Relaxed structures: Ti2W3

In Ti2W3, every Ti atom was replaced by Al, Ni or Ta. Each began in the structure of Ti2W3, and the atoms and the lattice relaxed within its symmetry.

Ti2W3 (C2/m), relaxed in AM05 (SIESTA):
{"group": "C2/m", "cell": {"a": 13.04, "b": 4.436, "c": 2.746, "beta": 98.7}, "sites": [["Ti", "4i", 0.099, 0.5, 0.3871], ["W", "2a", 0, 0, 0], ["W", "4i", 0.2006, 0, 0.8184]]}

Al2W3 (C2/m), relaxed in PBEsol (VASP):
{"group": "C2/m", "cell": {"a": 13.03, "b": 4.366, "c": 2.718, "beta": 98.13}, "sites": [["Al", "4i", 0.1021, 0.5, 0.4076], ["W", "2a", 0, 0, 0], ["W", "4i", 0.2, 0, 0.8321]]}

Al2W3 (C2/m), relaxed in AM05 (SIESTA):
{"group": "C2/m", "cell": {"a": 13.024, "b": 4.37, "c": 2.716, "beta": 98.07}, "sites": [["Al", "4i", 0.1017, 0.5, 0.4096], ["W", "2a", 0, 0, 0], ["W", "4i", 0.2002, 0, 0.8316]]}

Ni2W3 (started in Immm), relaxed in AM05 (SIESTA):
{"group": "C2/m", "cell": {"a": 13.84, "b": 3.812, "c": 2.627, "beta": 100.9}, "sites": [["Ni", "4i", 0.0937, 0.5, 0.5935], ["W", "2a", 0, 0, 0], ["W", "4i", 0.194, 0, 0.194]]}

Ta2W3 (C2/m), relaxed in PBEsol (VASP):
{"group": "C2/m", "cell": {"a": 13.164, "b": 4.507, "c": 2.784, "beta": 98.29}, "sites": [["Ta", "4i", 0.1008, 0.5, 0.3958], ["W", "2a", 0, 0, 0], ["W", "4i", 0.2009, 0, 0.8086]]}

Ta2W3 (C2/m), relaxed in AM05 (SIESTA):
{"group": "C2/m", "cell": {"a": 13.157, "b": 4.506, "c": 2.785, "beta": 98.29}, "sites": [["Ta", "4i", 0.1008, 0.5, 0.3958], ["W", "2a", 0, 0, 0], ["W", "4i", 0.2009, 0, 0.8085]]}

Al2W3 (C2/m), held on the lattice of Ti2W3, relaxed in PBEsol (VASP):
{"group": "C2/m", "cell": {"a": 13.024, "b": 4.426, "c": 2.743, "beta": 98.76}, "sites": [["Al", "4i", 0.1026, 0.5, 0.4062], ["W", "2a", 0, 0, 0], ["W", "4i", 0.2001, 0, 0.8331]]}

Al2W3 (C2/m), held on the lattice of Ti2W3, relaxed in AM05 (SIESTA):
{"group": "C2/m", "cell": {"a": 13.04, "b": 4.436, "c": 2.746, "beta": 98.71}, "sites": [["Al", "4i", 0.1022, 0.5, 0.4083], ["W", "2a", 0, 0, 0], ["W", "4i", 0.2002, 0, 0.8329]]}
